Relaxed structures: Sc16Al15Au

A second Au atom was put on Al sites at different distances from the first, in Au-doped ScAl. All runs used one cell of 32 atoms, in which the atoms and the lattice relaxed.

Sc16Al15Au (Fm-3m), relaxed in r2SCAN:
{"group": "Fm-3m", "cell": {"a": 13.502}, "sites": [["Al", "4b", 0, 0, 0.5], ["Al", "8c", 0.25, 0.25, 0.25], ["Al", "24d", 0, 0.25, 0.25], ["Al", "24e", 0, 0, 0.2513], ["Au", "4a", 0, 0, 0], ["Sc", "32f", 0.1246, 0.1246, 0.1246], ["Sc", "32f", 0.1253, 0.1253, 0.3747]]}

Sc16Al15Au (Fm-3m), relaxed in PBE:
{"group": "Fm-3m", "cell": {"a": 13.541}, "sites": [["Al", "4b", 0, 0, 0.5], ["Al", "8c", 0.25, 0.25, 0.25], ["Al", "24d", 0, 0.25, 0.25], ["Al", "24e", 0, 0, 0.2509], ["Au", "4a", 0, 0, 0], ["Sc", "32f", 0.1249, 0.1249, 0.1249], ["Sc", "32f", 0.1251, 0.1251, 0.3749]]}

Sc16Al15Au (Fm-3m), relaxed in r2SCAN+SOC:
{"group": "Fm-3m", "cell": {"a": 13.498}, "sites": [["Al", "4b", 0, 0, 0.5], ["Al", "8c", 0.25, 0.25, 0.25], ["Al", "24d", 0, 0.25, 0.25], ["Al", "24e", 0, 0, 0.2514], ["Au", "4a", 0, 0, 0], ["Sc", "32f", 0.1246, 0.1246, 0.1246], ["Sc", "32f", 0.1253, 0.1253, 0.3747]]}

Sc8Al7Au (I4/mmm), close pair, relaxed in r2SCAN:
{"group": "I4/mmm", "cell": {"a": 9.559, "c": 13.506}, "sites": [["Al", "4e", 0, 0, 0.3681], ["Al", "8g", 0, 0.5, 0.1175], ["Al", "16m", 0.2486, 0.2486, 0.3761], ["Au", "4e", 0, 0, 0.1466], ["Sc", "8i", 0, 0.2407, 0], ["Sc", "8j", 0, 0.2449, 0.5], ["Sc", "16n", 0, 0.2555, 0.2494]]}

Sc8Al7Au (I4/mmm), close pair, relaxed in PBE:
{"group": "I4/mmm", "cell": {"a": 9.582, "c": 13.563}, "sites": [["Al", "4e", 0, 0, 0.3683], ["Al", "8g", 0, 0.5, 0.118], ["Al", "16m", 0.249, 0.249, 0.376], ["Au", "4e", 0, 0, 0.1452], ["Sc", "8i", 0, 0.2419, 0], ["Sc", "8j", 0, 0.2449, 0.5], ["Sc", "16n", 0, 0.2557, 0.2499]]}

Sc8Al7Au (Cmmm), middle pair, relaxed in r2SCAN:
{"group": "Cmmm", "cell": {"a": 9.569, "b": 13.515, "c": 4.78}, "sites": [["Al", "2b", 0, 0.5, 0], ["Al", "4f", 0.25, 0.25, 0.5], ["Al", "4h", 0.2469, 0.5, 0.5], ["Al", "4i", 0, 0.2514, 0], ["Au", "2a", 0, 0, 0], ["Sc", "4j", 0, 0.124, 0.5], ["Sc", "4j", 0, 0.3742, 0.5], ["Sc", "8p", 0.2483, 0.1248, 0]]}

Sc8Al7Au (Cmmm), middle pair, relaxed in PBE:
{"group": "Cmmm", "cell": {"a": 9.591, "b": 13.568, "c": 4.792}, "sites": [["Al", "2b", 0, 0.5, 0], ["Al", "4f", 0.25, 0.25, 0.5], ["Al", "4h", 0.2479, 0.5, 0.5], ["Al", "4i", 0, 0.2509, 0], ["Au", "2a", 0, 0, 0], ["Sc", "4j", 0, 0.1247, 0.5], ["Sc", "4j", 0, 0.3745, 0.5], ["Sc", "8p", 0.2491, 0.125, 0]]}

Sc8Al7Au (Fd-3m), far pair, relaxed in r2SCAN:
{"group": "Fd-3m", "origin": 2, "cell": {"a": 13.526}, "sites": [["Al", "8b", 0.125, 0.125, 0.625], ["Al", "48f", 0.1235, 0.375, 0.875], ["Au", "8a", 0.125, 0.125, 0.125], ["Sc", "16c", 0, 0, 0], ["Sc", "16d", 0, 0, 0.5], ["Sc", "32e", 0.0008, 0.0008, 0.2492]]}

Sc8Al7Au (Fd-3m), far pair, relaxed in PBE:
{"group": "Fd-3m", "origin": 2, "cell": {"a": 13.566}, "sites": [["Al", "8b", 0.125, 0.125, 0.625], ["Al", "48f", 0.124, 0.375, 0.875], ["Au", "8a", 0.125, 0.125, 0.125], ["Sc", "16c", 0, 0, 0], ["Sc", "16d", 0, 0, 0.5], ["Sc", "32e", 0.0004, 0.0004, 0.2496]]}

Sc8Al7Au (Fd-3m), far pair, relaxed in r2SCAN+SOC:
{"group": "Fd-3m", "origin": 2, "cell": {"a": 13.52}, "sites": [["Al", "8b", 0.125, 0.125, 0.625], ["Al", "48f", 0.1234, 0.375, 0.875], ["Au", "8a", 0.125, 0.125, 0.125], ["Sc", "16c", 0, 0, 0], ["Sc", "16d", 0, 0, 0.5], ["Sc", "32e", 0.001, 0.001, 0.249]]}
